Computed properties of Mg5S4Se (Imm2)

This crystal was built from Cd5S4Se (Imm2; itself made from CdS by substitution) by replacing Cd by Mg.

How was it computed?
VASP relaxed the cell in r2SCAN, with PBE PAW potentials (Mg, S, Se), a 450 eV cutoff, Gaussian smearing of 0.02 eV. That geometry also served for TPSS (VASP). A copy was also relaxed with PBEsol (VASP) and the machine-learned potential SevenNet-0+D3(BJ).

Computing times, on virtual CPUs of a shared Intel Xeon server
Method | k-points | One run
r2SCAN (VASP) | 7×7×7 | 6 min on 2 CPUs
PBEsol (VASP) | 7×7×7 | 2.6 min on 1 CPU
TPSS (VASP) | 7×7×7 | 20 min on 1 CPU
SevenNet-0+D3(BJ) | n/a | under 1 s on 1 CPU
One run is the wall time to compute the 10-atom cell from scratch, at fixed geometry with those k-points, plus any analysis of its bands, orbitals and charges, which differs between methods.

The formation energy's elemental references include the S8 molecule.

Where are the atoms?
data_Mg5S4Se
_symmetry_space_group_name_H-M 'Imm2'
_symmetry_Int_Tables_number 44
_cell_length_a 4.037
_cell_length_b 20.204
_cell_length_c 5.702
_cell_angle_alpha 90
_cell_angle_beta 90
_cell_angle_gamma 90
loop_
_atom_site_label
_atom_site_fract_x
_atom_site_fract_y
_atom_site_fract_z
S1 0 0.2018 0.2496
S2 0 0.3976 0.2506
Se1 0 0 0.2489
Mg1 0 0.2999 0.9952
Mg2 0 0.1044 0.9952
Mg3 0 0.5 0.02

What is known of its stability?
At 0 K, SevenNet-0+D3(BJ) finds no imaginary vibration in a supercell of 80 atoms.

What does the calculation predict?
Property | r2SCAN | PBEsol | SevenNet-0+D3(BJ) | TPSS
Band gap (eV) | 3.62 | 2.81 | n/a | 3.18
Formation energy (eV/atom) | −1.613 | −1.370 | −1.445 | n/a
Volume per atom (Å³) | 23.25 | 23.21 | 22.92 | n/a
Bulk modulus (GPa) | n/a | n/a | 55 | n/a
Harmonic-mean electron mass (m_e) | 0.263 | 0.237 | n/a | 0.251
Harmonic-mean hole mass (m_e) | 0.84 | 0.77 | n/a | 0.81

In r2SCAN the gap is direct; the valence edge is mainly Se p; the conduction edge is mainly S s and Mg s.